Relaxed structures: Cu4Al

In Cu4Al, one Al atom in 8 was replaced by Cd, Hg or Pb. All runs used one cell of 40 atoms, in which the atoms and the lattice relaxed.

Cu4Al (P213), relaxed in HSE03:
{"group": "P2_13", "cell": {"a": 6.326}, "sites": [["Al", "4a", 0.1899, 0.8101, 0.3101], ["Cu", "4a", 0.0593, 0.0593, 0.0593], ["Cu", "12b", 0.0486, 0.8744, 0.702]]}

Cd substituting for Al in Cu4Al (P213), 1 in 8, relaxed in r2SCAN:
{"group": "R3", "cell": {"a": 8.87, "c": 21.797}, "sites": [["Al", "3a", 0, 0, 0.1549], ["Al", "9b", 0.0387, 0.4593, 0.1154], ["Al", "9b", 0.0406, 0.4589, 0.6145], ["Cd", "3a", 0, 0, 0.6529], ["Cu", "3a", 0, 0, 0.4697], ["Cu", "3a", 0, 0, 0.9712], ["Cu", "9b", 0.0001, 0.5763, 0.8126], ["Cu", "9b", 0.0039, 0.1813, 0.5588], ["Cu", "9b", 0.0579, 0.8637, 0.254], ["Cu", "9b", 0.0597, 0.8641, 0.7563], ["Cu", "9b", 0.0924, 0.751, 0.6478], ["Cu", "9b", 0.1223, 0.3612, 0.3438], ["Cu", "9b", 0.1289, 0.3736, 0.8433], ["Cu", "9b", 0.1596, 0.4929, 0.7292], ["Cu", "9b", 0.1899, 0.1343, 0.8707], ["Cu", "9b", 0.1921, 0.1334, 0.3707]]}

Cd substituting for Al in Cu4Al (P213), 1 in 8, relaxed in PBEsol:
{"group": "R3", "cell": {"a": 8.838, "c": 21.711}, "sites": [["Al", "3a", 0, 0, 0.1548], ["Al", "9b", 0.0388, 0.4595, 0.1154], ["Al", "9b", 0.0407, 0.4592, 0.6145], ["Cd", "3a", 0, 0, 0.6532], ["Cu", "3a", 0, 0, 0.4697], ["Cu", "3a", 0, 0, 0.9711], ["Cu", "9b", 0.0003, 0.5768, 0.8127], ["Cu", "9b", 0.0035, 0.1804, 0.559], ["Cu", "9b", 0.058, 0.8636, 0.254], ["Cu", "9b", 0.0599, 0.8642, 0.7563], ["Cu", "9b", 0.0919, 0.7514, 0.6477], ["Cu", "9b", 0.1222, 0.3613, 0.3438], ["Cu", "9b", 0.1286, 0.3737, 0.8433], ["Cu", "9b", 0.1599, 0.4931, 0.7291], ["Cu", "9b", 0.1898, 0.1344, 0.8706], ["Cu", "9b", 0.1918, 0.1332, 0.3705]]}

Cd substituting for Al in Cu4Al (P213), 1 in 8, relaxed in HSE06:
{"group": "R3", "cell": {"a": 8.982, "c": 22.066}, "sites": [["Al", "3a", 0, 0, 0.1549], ["Al", "9b", 0.0388, 0.4592, 0.1155], ["Al", "9b", 0.0408, 0.4591, 0.6144], ["Cd", "3a", 0, 0, 0.6535], ["Cu", "3a", 0, 0, 0.4691], ["Cu", "3a", 0, 0, 0.9708], ["Cu", "9b", 0.0033, 0.1803, 0.5591], ["Cu", "9b", 0.0572, 0.8633, 0.254], ["Cu", "9b", 0.059, 0.8636, 0.7565], ["Cu", "9b", 0.0904, 0.7568, 0.1457], ["Cu", "9b", 0.0921, 0.7509, 0.6474], ["Cu", "9b", 0.121, 0.3612, 0.344], ["Cu", "9b", 0.1286, 0.3742, 0.8434], ["Cu", "9b", 0.1602, 0.493, 0.7294], ["Cu", "9b", 0.1905, 0.1344, 0.8706], ["Cu", "9b", 0.1927, 0.1337, 0.3705]]}

Cd substituting for Al in Cu4Al (P213), 1 in 8, relaxed in HSE03:
{"group": "R3", "cell": {"a": 8.987, "c": 22.081}, "sites": [["Al", "3a", 0, 0, 0.1549], ["Al", "9b", 0.0388, 0.4592, 0.1155], ["Al", "9b", 0.0407, 0.4591, 0.6145], ["Cd", "3a", 0, 0, 0.6534], ["Cu", "3a", 0, 0, 0.4692], ["Cu", "3a", 0, 0, 0.9709], ["Cu", "9b", 0.0034, 0.1805, 0.5591], ["Cu", "9b", 0.0572, 0.8634, 0.254], ["Cu", "9b", 0.059, 0.8637, 0.7565], ["Cu", "9b", 0.0904, 0.7568, 0.1457], ["Cu", "9b", 0.0922, 0.751, 0.6474], ["Cu", "9b", 0.1211, 0.3612, 0.344], ["Cu", "9b", 0.1286, 0.3742, 0.8434], ["Cu", "9b", 0.1601, 0.493, 0.7294], ["Cu", "9b", 0.1905, 0.1344, 0.8706], ["Cu", "9b", 0.1926, 0.1336, 0.3705]]}

Hg substituting for Al in Cu4Al (P213), 1 in 8, relaxed in r2SCAN:
{"group": "R3", "cell": {"a": 8.879, "c": 21.817}, "sites": [["Al", "3a", 0, 0, 0.1547], ["Al", "9b", 0.039, 0.4594, 0.1155], ["Al", "9b", 0.0405, 0.4594, 0.6145], ["Cu", "3a", 0, 0, 0.4697], ["Cu", "3a", 0, 0, 0.9713], ["Cu", "9b", 0.0001, 0.5766, 0.8126], ["Cu", "9b", 0.0004, 0.1741, 0.0625], ["Cu", "9b", 0.0045, 0.183, 0.5583], ["Cu", "9b", 0.0578, 0.864, 0.2538], ["Cu", "9b", 0.06, 0.8642, 0.7568], ["Cu", "9b", 0.0931, 0.75, 0.6481], ["Cu", "9b", 0.1219, 0.3597, 0.3439], ["Cu", "9b", 0.129, 0.3738, 0.8433], ["Cu", "9b", 0.1896, 0.1342, 0.8707], ["Cu", "9b", 0.1919, 0.1327, 0.3707], ["Hg", "3a", 0, 0, 0.652]]}

Hg substituting for Al in Cu4Al (P213), 1 in 8, relaxed in PBEsol:
{"group": "R3", "cell": {"a": 8.846, "c": 21.728}, "sites": [["Al", "3a", 0, 0, 0.1547], ["Al", "9b", 0.0391, 0.4596, 0.1156], ["Al", "9b", 0.0406, 0.4596, 0.6145], ["Cu", "3a", 0, 0, 0.4696], ["Cu", "3a", 0, 0, 0.9712], ["Cu", "9b", 0.0003, 0.5771, 0.8127], ["Cu", "9b", 0.0004, 0.1738, 0.0624], ["Cu", "9b", 0.004, 0.1818, 0.5585], ["Cu", "9b", 0.0579, 0.8638, 0.2539], ["Cu", "9b", 0.0601, 0.8642, 0.7567], ["Cu", "9b", 0.0925, 0.7504, 0.648], ["Cu", "9b", 0.1216, 0.3597, 0.3439], ["Cu", "9b", 0.1287, 0.3739, 0.8433], ["Cu", "9b", 0.1895, 0.1344, 0.8706], ["Cu", "9b", 0.1916, 0.1325, 0.3705], ["Hg", "3a", 0, 0, 0.6525]]}

Hg substituting for Al in Cu4Al (P213), 1 in 8, relaxed in HSE06:
{"group": "R3", "cell": {"a": 8.988, "c": 22.078}, "sites": [["Al", "3a", 0, 0, 0.1547], ["Al", "9b", 0.0393, 0.4593, 0.1156], ["Al", "9b", 0.0408, 0.4597, 0.6145], ["Cu", "3a", 0, 0, 0.4691], ["Cu", "3a", 0, 0, 0.971], ["Cu", "9b", 0.0036, 0.1813, 0.5587], ["Cu", "9b", 0.0572, 0.8637, 0.2539], ["Cu", "9b", 0.0592, 0.8638, 0.7569], ["Cu", "9b", 0.09, 0.7564, 0.1457], ["Cu", "9b", 0.0926, 0.7505, 0.6475], ["Cu", "9b", 0.1206, 0.36, 0.3441], ["Cu", "9b", 0.1285, 0.3743, 0.8435], ["Cu", "9b", 0.1599, 0.4931, 0.7294], ["Cu", "9b", 0.1903, 0.1342, 0.8706], ["Cu", "9b", 0.1925, 0.133, 0.3704], ["Hg", "3a", 0, 0, 0.6529]]}

Hg substituting for Al in Cu4Al (P213), 1 in 8, relaxed in HSE03:
{"group": "R3", "cell": {"a": 8.994, "c": 22.093}, "sites": [["Al", "3a", 0, 0, 0.1547], ["Al", "9b", 0.0392, 0.4593, 0.1156], ["Al", "9b", 0.0407, 0.4597, 0.6145], ["Cu", "3a", 0, 0, 0.4691], ["Cu", "3a", 0, 0, 0.971], ["Cu", "9b", 0.0037, 0.1816, 0.5587], ["Cu", "9b", 0.0572, 0.8638, 0.2539], ["Cu", "9b", 0.0592, 0.8638, 0.7569], ["Cu", "9b", 0.0901, 0.7565, 0.1457], ["Cu", "9b", 0.0927, 0.7505, 0.6475], ["Cu", "9b", 0.1207, 0.3599, 0.3441], ["Cu", "9b", 0.1286, 0.3743, 0.8435], ["Cu", "9b", 0.1598, 0.493, 0.7294], ["Cu", "9b", 0.1903, 0.1341, 0.8706], ["Cu", "9b", 0.1925, 0.133, 0.3705], ["Hg", "3a", 0, 0, 0.6528]]}

Pb substituting for Al in Cu4Al (P213), 1 in 8, relaxed in r2SCAN:
{"group": "R3", "cell": {"a": 8.906, "c": 21.866}, "sites": [["Al", "3a", 0, 0, 0.8456], ["Al", "9b", 0.1262, 0.3724, 0.2178], ["Al", "9b", 0.1266, 0.3741, 0.7191], ["Cu", "3a", 0, 0, 0.0292], ["Cu", "3a", 0, 0, 0.5299], ["Cu", "9b", 0.0147, 0.5865, 0.6843], ["Cu", "9b", 0.0232, 0.4531, 0.9893], ["Cu", "9b", 0.0413, 0.4625, 0.4901], ["Cu", "9b", 0.0551, 0.8657, 0.1294], ["Cu", "9b", 0.0591, 0.8679, 0.6291], ["Cu", "9b", 0.0896, 0.7558, 0.5206], ["Cu", "9b", 0.1517, 0.4815, 0.1096], ["Cu", "9b", 0.1616, 0.4916, 0.6042], ["Cu", "9b", 0.1929, 0.1355, 0.7462], ["Cu", "9b", 0.1953, 0.7275, 0.9092], ["Pb", "3a", 0, 0, 0.3481]]}

Pb substituting for Al in Cu4Al (P213), 1 in 8, relaxed in PBEsol:
{"group": "R3", "cell": {"a": 8.872, "c": 21.786}, "sites": [["Al", "3a", 0, 0, 0.8456], ["Al", "9b", 0.1263, 0.3723, 0.2177], ["Al", "9b", 0.1265, 0.3742, 0.7192], ["Cu", "3a", 0, 0, 0.0292], ["Cu", "3a", 0, 0, 0.5301], ["Cu", "9b", 0.0139, 0.5864, 0.6844], ["Cu", "9b", 0.0233, 0.453, 0.9892], ["Cu", "9b", 0.0415, 0.4622, 0.4901], ["Cu", "9b", 0.0546, 0.8653, 0.1295], ["Cu", "9b", 0.059, 0.868, 0.6293], ["Cu", "9b", 0.0894, 0.7555, 0.5205], ["Cu", "9b", 0.1526, 0.4824, 0.1095], ["Cu", "9b", 0.1618, 0.4919, 0.6043], ["Cu", "9b", 0.1934, 0.1359, 0.7461], ["Cu", "9b", 0.1952, 0.7278, 0.9093], ["Pb", "3a", 0, 0, 0.3479]]}

Pb substituting for Al in Cu4Al (P213), 1 in 8, relaxed in HSE06:
{"group": "R3", "cell": {"a": 9.014, "c": 22.111}, "sites": [["Al", "3a", 0, 0, 0.1544], ["Al", "9b", 0.0398, 0.4597, 0.1157], ["Al", "9b", 0.041, 0.4609, 0.6142], ["Cu", "3a", 0, 0, 0.4698], ["Cu", "3a", 0, 0, 0.9705], ["Cu", "9b", 0.0001, 0.5779, 0.8126], ["Cu", "9b", 0.0026, 0.1743, 0.0627], ["Cu", "9b", 0.0028, 0.1835, 0.5578], ["Cu", "9b", 0.0566, 0.8643, 0.2539], ["Cu", "9b", 0.06, 0.8621, 0.7576], ["Cu", "9b", 0.0944, 0.7481, 0.648], ["Cu", "9b", 0.1188, 0.357, 0.3442], ["Cu", "9b", 0.1283, 0.3751, 0.8433], ["Cu", "9b", 0.1899, 0.134, 0.8703], ["Cu", "9b", 0.1918, 0.1323, 0.3706], ["Pb", "3a", 0, 0, 0.6528]]}

Pb substituting for Al in Cu4Al (P213), 1 in 8, relaxed in HSE03:
{"group": "R3", "cell": {"a": 9.02, "c": 22.128}, "sites": [["Al", "3a", 0, 0, 0.1544], ["Al", "9b", 0.0397, 0.4597, 0.1157], ["Al", "9b", 0.0409, 0.4608, 0.6142], ["Cu", "3a", 0, 0, 0.4698], ["Cu", "3a", 0, 0, 0.9706], ["Cu", "9b", 0.0001, 0.5778, 0.8126], ["Cu", "9b", 0.0026, 0.1744, 0.0627], ["Cu", "9b", 0.003, 0.1838, 0.5577], ["Cu", "9b", 0.0566, 0.8643, 0.2539], ["Cu", "9b", 0.06, 0.862, 0.7576], ["Cu", "9b", 0.0945, 0.7479, 0.6481], ["Cu", "9b", 0.1188, 0.3569, 0.3442], ["Cu", "9b", 0.1284, 0.3751, 0.8433], ["Cu", "9b", 0.1899, 0.1339, 0.8703], ["Cu", "9b", 0.1918, 0.1323, 0.3706], ["Pb", "3a", 0, 0, 0.6527]]}
